Relaxed structures: HfZr2CrF12

Biaxial strain was applied to HfZr2CrF12 in the (0001) plane. Positive strain is tensile. Indices refer to the conventional cell of the ordered crystal (R-3m). On the cubic axes of the simpler crystal in which Cr and Hf aren't told apart, (0001) is of the type {111}. The atoms and the rest of the lattice relaxed, so that the only stress is the imposed one.

HfZr2CrF12 (R-3m), +1.2% biaxial strain in the (0001) plane, spin-polarized, relaxed in PBEsol (VASP):
{"group": "R-3m", "cell": {"a": 5.953, "c": 28.032}, "sites": [["Cr", "3b", 0, 0, 0.5], ["F", "18h", 0.0007, 0.5003, 0.6273], ["F", "18h", 0.0015, 0.5008, 0.879], ["Hf", "3a", 0, 0, 0], ["Zr", "6c", 0, 0, 0.2486]]}

HfZr2CrF12 (R-3m), +2.4% biaxial strain in the (0001) plane, spin-polarized, relaxed in PBEsol (VASP):
{"group": "R-3m", "cell": {"a": 6.024, "c": 27.437}, "sites": [["Cr", "3b", 0, 0, 0.5], ["F", "18h", 0, 0.5, 0.8801], ["F", "18h", 0.0021, 0.501, 0.6275], ["Hf", "3a", 0, 0, 0], ["Zr", "6c", 0, 0, 0.2485]]}

HfZr2CrF12 (R-3m), +3.6% biaxial strain in the (0001) plane, spin-polarized, relaxed in PBEsol (VASP):
{"group": "R-3m", "cell": {"a": 6.094, "c": 26.832}, "sites": [["Cr", "3b", 0, 0, 0.5], ["F", "18h", 0.0028, 0.5014, 0.6275], ["F", "18h", 0.0034, 0.5017, 0.8796], ["Hf", "3a", 0, 0, 0], ["Zr", "6c", 0, 0, 0.2486]]}

HfZr2CrF12 (R-3m), +3.6% biaxial strain in the (0001) plane, other dimensions held, spin-polarized, relaxed in PBEsol (VASP):
{"group": "R-3m", "cell": {"a": 6.094, "c": 28.637}, "sites": [["Cr", "3b", 0, 0, 0.5], ["F", "18h", 0.0044, 0.5022, 0.6286], ["F", "18h", 0.0076, 0.5038, 0.8827], ["Hf", "3a", 0, 0, 0], ["Zr", "6c", 0, 0, 0.2505]]}
